ScCu3Ga2O6 (C2/m)

ScCu3Ga2O6 was built from ScCu3In2O6 (C2/m; itself made from CuInO2 by substitution) by replacing In by Ga.

How was it computed?
The geometry is from PBEsol (our DFT code, 420 eV cutoff) under symmetry constraints. Single-point runs followed with the hybrid HSE03 (our DFT code) and PBE+U (VASP; U = 4 eV on Cu d). Values from the machine-learned potential SevenNet-0+D3(BJ) follow a separate relaxation.

Computing times, on virtual CPUs of a shared Intel Xeon (Granite Rapids) server
Method | k-points | One run
PBEsol (our DFT code) | 6×6×5 | 2.6 min on 1 CPU
PBE+U (VASP) | 6×6×5 | not given
r2SCAN (our DFT code) | 6×6×5 | 2 min on 1 CPU
HSE03 (our DFT code) | 3×3×3 | 2.6 min on 2 CPUs
SevenNet-0+D3(BJ) | n/a | 1 s on 1 CPU
One run is the wall time to compute the 12-atom cell from scratch, at fixed geometry with those k-points, plus any analysis of its bands, orbitals and charges, which differs between methods.

Where are the atoms?
Monoclinic, C2/m (No. 12), with a = 5.278 Å, b = 9.142 Å, c = 5.959 Å, β = 107.2°
O 8j (0.115, 0.175, 0.321), 4i (0.591, 0, 0.321)
Sc 2c (0, 0, 1/2)
Cu 4g (0, 0.176, 0), 2b (0, 1/2, 0)
Ga 4h (0, 0.333, 1/2)

Sc has 6 O at 2.10 Å; Ga has 6 O at 2.00 Å.

What is known of its stability?
At 0 K, PBEsol finds no imaginary vibration at the zone centre.

What does the calculation predict?
Property | Method and value
Band gap (eV) | PBEsol gives 1.47, HSE03 gives 2.64, PBE+U gives 1.71
Formation energy (eV/atom) | PBEsol gives −1.695, SevenNet-0+D3(BJ) gives −1.708
Volume per atom (Å³) | PBEsol gives 11.44, SevenNet-0+D3(BJ) gives 11.66
Bulk modulus (GPa) | PBEsol gives 158, SevenNet-0+D3(BJ) gives 142
Harmonic-mean electron mass (m_e) | PBEsol gives 0.581
Shear modulus (GPa) | PBEsol gives 54, SevenNet-0+D3(BJ) gives 41
Highest TO phonon at Γ (cm⁻¹) | PBEsol gives 697, SevenNet-0+D3(BJ) gives 696

In PBEsol the gap is direct; the valence edge is mainly Cu d.